Tetragonal RuCuAl3 from first principles

The starting structure is that of Ru2Al3 (I4/mmm), with 1/2 of the Ru replaced by Cu in one ordered arrangement.

The geometry is from PBE (VASP, 500 eV cutoff) under symmetry constraints. Values from the machine-learned potential MACE-MPA-0 follow a separate relaxation.

Computing times, on virtual CPUs of a shared server
Method | k-points | One run
PBE (VASP) | 12×12×12 | 86 s on 1 CPU
r2SCAN (VASP) | 12×12×12 | 4.9 min on 2 CPUs
MACE-MPA-0 | n/a | under 1 s on 1 CPU
One run is the wall time to compute the 5-atom cell from scratch, at fixed geometry with those k-points, plus any analysis of its bands, orbitals and charges, which differs between methods.

The plasma energy is the unscreened one, from the bands' slopes on the Fermi surface, which was sampled on a fine grid of its own, and not on the k-mesh. It is not the plasmon's energy, which is shifted by transitions between bands. Among metals that have been measured, Drude fits to optical data mostly come within 10% of such values for simple and noble metals. They are up to about 40% lower for transition metals and their compounds, and lower still for strongly correlated ones. The mean over directions is a root mean square, and can be far from the value in any one direction: here the values in the basal plane and along c differ by a factor of up to 1.8. The product ρλ of resistivity and mean free path follows from the Fermi surface alone, which was sampled on a fine grid of its own, and not on the k-mesh. It assumes one mean free path λ for all electrons, and gives neither ρ nor λ by itself. The smaller it is, the less resistivity a thin film's or wire's surfaces add. As a guide to real films it is rough: among metals that have been measured, fits to resistivity against thickness match it for some, and are larger for most, at times tenfold. The mean over directions is a harmonic one, and can be far from the value in any one direction: here the values in the basal plane and along c differ by a factor of up to 2.2.

Property | Method and value
Formation energy (eV/atom) | PBE gives −0.425, MACE-MPA-0 gives −0.433
Volume per atom (Å³) | PBE gives 13.90, MACE-MPA-0 gives 13.59
Drude plasma energy (mean over directions), in eV | PBE gives 4.85
Resistivity times mean free path, ρλ (mean over directions), in 10⁻¹⁶ Ω m² | PBE gives 17.6

It has no band gap in PBE.

At 0 K, PBE finds no imaginary vibration at the zone centre, though MACE-MPA-0 finds it unstable, with imaginary vibration in a supercell of 80 atoms (down to 51i cm⁻¹).

The crystal is tetragonal (I4mm). Its primitive cell in extended XYZ format, in Å:
5
Lattice="0 -3.1609 0 -3.1609 0 0 1.5805 -1.5805 -6.9546" pbc="T T T"
Al -1.58 -1.58 -6.935
Al 0 -3.161 -2.711
Al -1.58 -1.58 -4.256
Cu -1.58 -1.58 -1.45
Ru 0 -3.161 -5.512